Relaxed structures: V6CrGa

In V6CrGa, a fraction x of the V atoms was replaced by Ta. Every composition used one cell of 8 atoms with 6 of these sites, and the atoms and the lattice relaxed.

V6CrGa (Pm-3), relaxed in PBEsol:
{"group": "Pm-3", "cell": {"a": 4.679}, "sites": [["Cr", "1a", 0, 0, 0], ["Ga", "1b", 0.5, 0.5, 0.5], ["V", "6f", 0, 0.5, 0.241]]}

V6CrGa (Pm-3), relaxed in HSE06:
{"group": "Pm-3", "cell": {"a": 4.685}, "sites": [["Cr", "1a", 0, 0, 0], ["Ga", "1b", 0.5, 0.5, 0.5], ["V", "6f", 0, 0.5, 0.2412]]}

TaV5CrGa (Pmm2), relaxed in PBEsol:
{"group": "Pmm2", "cell": {"a": 4.729, "b": 4.738, "c": 4.816}, "sites": [["Cr", "1a", 0, 0, 0.0068], ["Ga", "1d", 0.5, 0.5, 0.4899], ["Ta", "1c", 0.5, 0, 0.7577], ["V", "1c", 0.5, 0, 0.2464], ["V", "2f", 0.239, 0.5, 0.9999], ["V", "2g", 0, 0.2421, 0.4997]]}

TaV5CrGa (Pmm2), relaxed in HSE06:
{"group": "Pmm2", "cell": {"a": 4.735, "b": 4.748, "c": 4.832}, "sites": [["Cr", "1a", 0, 0, 0.9932], ["Ga", "1d", 0.5, 0.5, 0.5094], ["Ta", "1b", 0, 0.5, 0.2426], ["V", "1b", 0, 0.5, 0.7562], ["V", "2e", 0.2429, 0, 0.5003], ["V", "2h", 0.5, 0.2394, 0.999]]}

Ta3V3CrGa (R3), relaxed in PBEsol:
{"group": "R3", "cell": {"a": 6.928, "c": 8.498}, "sites": [["Cr", "3a", 0, 0, 0.997], ["Ga", "3a", 0, 0, 0.5063], ["Ta", "9b", 0.0852, 0.6725, 0.9141], ["V", "9b", 0.0027, 0.2511, 0.7515]]}

Ta3V3CrGa (R3), relaxed in HSE06:
{"group": "R3", "cell": {"a": 6.947, "c": 8.566}, "sites": [["Cr", "3a", 0, 0, 0.999], ["Ga", "3a", 0, 0, 0.504], ["Ta", "9b", 0.0833, 0.6717, 0.9143], ["V", "9b", 0.0048, 0.2512, 0.7514]]}

Ta5VCrGa (Pmm2), spin-polarized, relaxed in PBEsol:
{"group": "Pmm2", "cell": {"a": 5.071, "b": 5.08, "c": 4.972}, "sites": [["Cr", "1a", 0, 0, 0.001], ["Ga", "1d", 0.5, 0.5, 0.4962], ["Ta", "1c", 0.5, 0, 0.7581], ["Ta", "2f", 0.2459, 0.5, 0.0005], ["Ta", "2g", 0, 0.2452, 0.499], ["V", "1c", 0.5, 0, 0.2458]]}

Ta6CrGa (Pm-3), spin-polarized, relaxed in PBEsol:
{"group": "Pm-3", "cell": {"a": 5.101}, "sites": [["Cr", "1a", 0, 0, 0], ["Ga", "1b", 0.5, 0.5, 0.5], ["Ta", "6f", 0, 0.5, 0.2455]]}

Ta6CrGa (Pm-3), spin-polarized, relaxed in HSE06:
{"group": "Pm-3", "cell": {"a": 5.165}, "sites": [["Cr", "1a", 0, 0, 0], ["Ga", "1b", 0.5, 0.5, 0.5], ["Ta", "6f", 0, 0.5, 0.2462]]}
